Ba3PtO4 (I4/mmm)

The starting structure is a calculated one from the Alexandria database (agm006102240).

How was it computed?
Structure relaxed by r2SCAN in the program VASP. Also run on that structure: the hybrid HSE06 (VASP). Relaxed separately: PBEsol (VASP).

Computing times, on virtual CPUs of a shared Intel Xeon server
Method | k-points | One run
r2SCAN (VASP) | 8×8×8 | not given
r2SCAN (GPAW) | 8×8×8 | 8.1 min on 8 CPUs
PBEsol (VASP) | 8×8×8 | not given
LAK (VASP) | 8×8×8 | not given
v2-sregTM (VASP) | 8×8×8 | not given
RS-DDH (VASP) | 5×5×5 | not given
HSE06 (VASP) | 5×5×5 | not given
One run is the wall time to compute the 8-atom cell from scratch, at fixed geometry with those k-points, plus any analysis of its bands, orbitals and charges, which differs between methods. One run of RS-DDH (VASP) leaves out the run for its permittivity.

A machine-learned potential finds that this structure, once disturbed, distorts and gains at least 6 meV per atom. Spin-orbit coupling is left out of the properties listed below, though the crystal holds Pt.

Where are the atoms?
The crystal is tetragonal (I4/mmm). Its primitive cell in JSON:
{"lattice_angstrom": [[-3.202, 3.202, 3.5528], [3.202, -3.202, 3.5528], [3.202, 3.202, -3.5528]], "species": ["O", "O", "O", "O", "Ba", "Ba", "Ba", "Pt"], "fractional": [[0.2739, 0.2739, 0.5477], [0.7261, 0.7261, 0.4523], [0.2739, 0.7261, 0.0], [0.7261, 0.2739, 0.0], [0.0, 0.0, 0.0], [0.75, 0.25, 0.5], [0.25, 0.75, 0.5], [0.5, 0.5, 0.0]]}

What does the calculation predict?
Property | Method and value
Band gap (eV) | r2SCAN gives 2.14, HSE06 gives 3.11, PBEsol gives 1.71
Formation energy (eV/atom) | r2SCAN gives −2.326, PBEsol gives −2.187
Volume per atom (Å³) | r2SCAN gives 18.21, PBEsol gives 17.64
Harmonic-mean electron mass (m_e) | PBEsol gives 0.488

In r2SCAN the gap is nearly direct; the valence edge is mainly Pt d and O p; the conduction edge is mainly Ba d and Pt p.

What is known of its stability?
At 0 K, the machine-learned potential PET-MAD-S 1.6 finds it unstable, with imaginary vibration at the zone centre (down to 29i cm⁻¹).